Relaxed structures: Ca3Y

The crystal structure of Ca3Y was changed from P4/nmm to Cmmm or P4/mmm. The composition was held, and the atoms and the lattice relaxed within each structure's symmetry.

Ca3Y (P4/nmm), relaxed in r2SCAN (VASP):
{"group": "P4/nmm", "origin": 2, "cell": {"a": 3.884, "c": 21.443}, "sites": [["Ca", "2c", 0.25, 0.25, 0.1984], ["Ca", "2c", 0.25, 0.25, 0.6699], ["Ca", "2c", 0.25, 0.25, 0.9338], ["Y", "2c", 0.25, 0.25, 0.4499]]}

Ca3Y (P4/nmm), relaxed in PBEsol (GPAW):
{"group": "P4/nmm", "origin": 2, "cell": {"a": 3.755, "c": 21.382}, "sites": [["Ca", "2c", 0.25, 0.25, 0.1973], ["Ca", "2c", 0.25, 0.25, 0.6707], ["Ca", "2c", 0.25, 0.25, 0.9343], ["Y", "2c", 0.25, 0.25, 0.4494]]}

Ca3Y (P4/nmm), relaxed in optPBE-vdW (VASP):
{"group": "P4/nmm", "origin": 2, "cell": {"a": 3.793, "c": 21.555}, "sites": [["Ca", "2c", 0.25, 0.25, 0.1967], ["Ca", "2c", 0.25, 0.25, 0.6718], ["Ca", "2c", 0.25, 0.25, 0.9345], ["Y", "2c", 0.25, 0.25, 0.4488]]}

Ca3Y (Cmmm), unstable to distortion according to a learned potential, relaxed in r2SCAN (VASP):
{"group": "Cmmm", "cell": {"a": 4.205, "b": 6.067, "c": 12.477}, "sites": [["Ca", "2a", 0, 0, 0], ["Ca", "4l", 0, 0.5, 0.2608], ["Y", "2d", 0, 0, 0.5]]}

Ca3Y (Cmmm), unstable to distortion according to a learned potential, relaxed in PBEsol (GPAW):
{"group": "Cmmm", "cell": {"a": 4.009, "b": 5.99, "c": 12.363}, "sites": [["Ca", "2a", 0, 0, 0], ["Ca", "4l", 0, 0.5, 0.2604], ["Y", "2d", 0, 0, 0.5]]}

Ca3Y (Cmmm), unstable to distortion according to a learned potential, relaxed in optPBE-vdW (VASP):
{"group": "Cmmm", "cell": {"a": 4.065, "b": 6.038, "c": 12.427}, "sites": [["Ca", "2a", 0, 0, 0], ["Ca", "4l", 0, 0.5, 0.2597], ["Y", "2d", 0, 0, 0.5]]}

Ca3Y (P4/mmm), relaxed in r2SCAN (VASP):
{"group": "P4/mmm", "cell": {"a": 3.808, "c": 11.146}, "sites": [["Ca", "1a", 0, 0, 0], ["Ca", "2h", 0.5, 0.5, 0.2611], ["Y", "1b", 0, 0, 0.5]]}

Ca3Y (P4/mmm), relaxed in PBEsol (GPAW):
{"group": "P4/mmm", "cell": {"a": 3.73, "c": 10.779}, "sites": [["Ca", "1a", 0, 0, 0], ["Ca", "2h", 0.5, 0.5, 0.2633], ["Y", "1b", 0, 0, 0.5]]}

Ca3Y (P4/mmm), relaxed in optPBE-vdW (VASP):
{"group": "P4/mmm", "cell": {"a": 3.774, "c": 10.834}, "sites": [["Ca", "1a", 0, 0, 0], ["Ca", "2h", 0.5, 0.5, 0.2625], ["Y", "1b", 0, 0, 0.5]]}
